Computed properties of Cu6AgAuZn4 (I4/mmm)

Cu6AgAuZn4 was built from Pd3AgZn2 (P4/mmm) by replacing 50% of the Ag by Au in an ordered pattern, then replacing Pd by Cu.

How was it computed?
We optimised the atoms and lattice with plane-wave r2SCAN in our DFT code, keeping the symmetry. We then ran the hybrid HSE06 (our DFT code) on the result. For comparison we relaxed it with PBEsol (our DFT code) and the machine-learned potential PET-OMat-S.

Computing times, on virtual CPUs of a shared Intel Xeon server
Method | k-points | One run
r2SCAN (our DFT code) | 8×8×8 | 3.1 min on 1 CPU
r2SCAN (VASP) | 8×8×8 | not given
PBEsol (our DFT code) | 8×8×8 | 1.9 min on 1 CPU
r2SCAN+rVV10 (our DFT code) | 8×8×8 | 2.1 min on 1 CPU
HSE06 (our DFT code) | 8×8×8 | 1.8 min on 16 CPUs
PET-OMat-S | n/a | under 1 s on 1 CPU
One run is the wall time to compute the 12-atom cell from scratch, at fixed geometry with those k-points, plus any analysis of its bands, orbitals and charges, which differs between methods.

HSE06 tends to make a metal's bands too wide and its moments too large, so a GGA is often nearer to measurement. The density of states is a broadened average over interpolated bands, and can be 20% or more from the value at the Fermi level itself.

Where are the atoms?
Tetragonal, I4/mmm (No. 139), with a = 4.176 Å, c = 18.012 Å
Zn 4e (0, 0, 0.3299), 4e (0, 0, 0.1705)
Cu 4d (0, 1/2, 1/4), 8g (0, 1/2, 0.0936)
Au 2b (0, 0, 1/2)
Ag 2a (0, 0, 0)

What does the calculation predict?
Property | r2SCAN | HSE06 | PBEsol | PET-OMat-S
Formation energy (eV/atom) | −0.065 | n/a | −0.066 | −0.064
Volume per atom (Å³) | 13.09 | n/a | 12.90 | 13.57
Bulk modulus (GPa) | n/a | n/a | 144 | 118
Density of states within 0.4 eV of E_F (states/eV per atom) | 0.26 | 0.22 | 0.27 | n/a
Highest phonon at Γ (cm⁻¹) | n/a | n/a | 230 | 216

It has no band gap in r2SCAN. It has none in HSE06 either.

What is known of its stability?
At 0 K, PBEsol finds no imaginary vibration at the zone centre, though PET-OMat-S finds it unstable, with imaginary vibration in a supercell of 48 atoms (down to 35i cm⁻¹).